Relaxed structures: Ga3Al5N8

In Ga3Al5N8, every Ga atom was replaced by B, Sc, Y or In. Each began in the structure of Ga3Al5N8, and the atoms and the lattice relaxed within its symmetry.

B3Al5N8 (Cm), relaxed in PBEsol (VASP):
{"group": "Cm", "cell": {"a": 19.352, "b": 2.904, "c": 5.104, "beta": 104.81}, "sites": [["Al", "2a", 0.0034, 0, 0.671], ["Al", "2a", 0.1227, 0, 0.4435], ["Al", "2a", 0.2493, 0, 0.927], ["Al", "2a", 0.2524, 0.5, 0.4052], ["Al", "2a", 0.3765, 0, 0.7126], ["B", "2a", 0.1176, 0.5, 0.9718], ["B", "2a", 0.3794, 0.5, 0.2184], ["B", "2a", 0.4967, 0, 0.1645], ["N", "2a", 0.024, 0, 0.3297], ["N", "2a", 0.0323, 0.5, 0.906], ["N", "2a", 0.1452, 0, 0.8377], ["N", "2a", 0.1533, 0.5, 0.2779], ["N", "2a", 0.2775, 0, 0.6165], ["N", "2a", 0.2946, 0.5, 0.1215], ["N", "2a", 0.4039, 0.5, 0.5378], ["N", "2a", 0.411, 0, 0.0991]]}

Sc3Al5N8 (Cm), relaxed in PBEsol (VASP):
{"group": "Cm", "cell": {"a": 20.735, "b": 3.26, "c": 5.765, "beta": 105.99}, "sites": [["Al", "2a", 0.0013, 0, 0.6699], ["Al", "2a", 0.1256, 0, 0.4645], ["Al", "2a", 0.2483, 0.5, 0.4245], ["Al", "2a", 0.2522, 0, 0.9082], ["Al", "2a", 0.3763, 0, 0.7104], ["N", "2a", 0.0293, 0.5, 0.8409], ["N", "2a", 0.0297, 0, 0.3854], ["N", "2a", 0.1518, 0.5, 0.3389], ["N", "2a", 0.159, 0, 0.7957], ["N", "2a", 0.2685, 0.5, 0.1076], ["N", "2a", 0.2793, 0, 0.6084], ["N", "2a", 0.4, 0, 0.0508], ["N", "2a", 0.4049, 0.5, 0.5927], ["Sc", "2a", 0.0051, 0.5, 0.1666], ["Sc", "2a", 0.1345, 0.5, 0.9596], ["Sc", "2a", 0.3743, 0.5, 0.216]]}

In3Al5N8 (Cm), relaxed in PBEsol (VASP):
{"group": "Cm", "cell": {"a": 21.815, "b": 3.251, "c": 5.69, "beta": 104.59}, "sites": [["Al", "2a", 0.1278, 0, 0.4658], ["Al", "2a", 0.2486, 0.5, 0.4206], ["Al", "2a", 0.2501, 0, 0.9074], ["Al", "2a", 0.3742, 0, 0.7046], ["Al", "2a", 0.499, 0.5, 0.6666], ["In", "2a", 0.0011, 0.5, 0.1707], ["In", "2a", 0.128, 0.5, 0.9576], ["In", "2a", 0.3698, 0.5, 0.2126], ["N", "2a", 0.026, 0.5, 0.8335], ["N", "2a", 0.0374, 0, 0.4025], ["N", "2a", 0.1574, 0.5, 0.3488], ["N", "2a", 0.1626, 0, 0.7973], ["N", "2a", 0.2686, 0.5, 0.1041], ["N", "2a", 0.2815, 0, 0.6085], ["N", "2a", 0.4008, 0, 0.0418], ["N", "2a", 0.4071, 0.5, 0.5975]]}

Sc3Al5N8 (Cm), held on the lattice of Ga3Al5N8, relaxed in PBEsol (VASP):
{"group": "Cm", "cell": {"a": 20.991, "b": 3.139, "c": 5.431, "beta": 104.99}, "sites": [["Al", "2a", 0.0003, 0, 0.6691], ["Al", "2a", 0.1257, 0, 0.458], ["Al", "2a", 0.2477, 0.5, 0.4213], ["Al", "2a", 0.2508, 0, 0.906], ["Al", "2a", 0.3754, 0, 0.7103], ["N", "2a", 0.0294, 0.5, 0.8424], ["N", "2a", 0.0342, 0, 0.3877], ["N", "2a", 0.1554, 0.5, 0.3413], ["N", "2a", 0.1611, 0, 0.7978], ["N", "2a", 0.2689, 0.5, 0.1042], ["N", "2a", 0.2816, 0, 0.6064], ["N", "2a", 0.4005, 0, 0.0588], ["N", "2a", 0.4075, 0.5, 0.5989], ["Sc", "2a", 0.001, 0.5, 0.1673], ["Sc", "2a", 0.1308, 0.5, 0.9541], ["Sc", "2a", 0.3698, 0.5, 0.2164]]}
